HfTiNi2SiGe (Cm)

This crystal was built from HfTiNi2Si2 (R3m; itself made from TiPtSi by substitution) by replacing 50% of the Si by Ge in an ordered pattern.

We optimised the atoms and lattice with plane-wave HSE06 in VASP, keeping the symmetry. For comparison we relaxed it with r2SCAN (VASP) and the machine-learned potential SevenNet-l3i5.

Computing times, on virtual CPUs of a shared Intel Xeon server
Method | k-points | One run
HSE06 (VASP) | 3×2×3 | 5.7 min on 16 CPUs
r2SCAN (VASP) | 7×4×7 | 4 min on 16 CPUs
MS2 (VASP) | 7×4×7 | 13 min on 4 CPUs
mBEEF (VASP) | 7×4×7 | 18 min on 6 CPUs
SevenNet-l3i5 | n/a | under 1 s on 1 CPU
One run is the wall time to compute the 12-atom cell from scratch, at fixed geometry with those k-points, plus any analysis of its bands, orbitals and charges, which differs between methods. Semilocal runs correct the energies, forces and stresses of HSE06 (VASP) for a coarse k-mesh, and a single run's time leaves them out.

The properties listed below are for a state with no moment on Ni. The HSE06 k-mesh is coarse, which can put its gap about 0.1 eV off.

The crystal is monoclinic (Cm). Its primitive cell in fractional coordinates:
a, b, c = 4.005, 6.937, 6.953 Å; α, β, γ = 99.57°, 106.74°, 90°
Si 0.9966 0.9984 0.9932
Si 0.7547 0.2515 0.5093
Ge 0.4963 0.4994 0.9926
Ge 0.2542 0.7514 0.5084
Ti 0.3762 0.1252 0.7524
Ti 0.8752 0.6251 0.7504
Ni 0.818 0.9442 0.6359
Ni 0.3137 0.4328 0.6275
Ni 0.0569 0.6899 0.1139
Ni 0.5585 0.1824 0.117
Hf 0.6253 0.8773 0.2505
Hf 0.1245 0.3725 0.249

Property | HSE06 | r2SCAN | SevenNet-l3i5
Band gap (eV) | 0.86 | 0.76 | n/a
Formation energy (eV/atom) | −0.826 | −0.804 | −0.729
Volume per atom (Å³) | 15.18 | 15.29 | 15.56
Bulk modulus (GPa) | n/a | n/a | 151
Harmonic-mean hole mass (m_e) | n/a | 0.71 | n/a

In HSE06 the gap is indirect; the valence edge is mainly Ti d and Hf d. The hybrid RS-DDH in the program VASP has no result, as it needs a permittivity, and no sound one was reached.

At 0 K, SevenNet-l3i5 finds no imaginary vibration in a supercell of 48 atoms.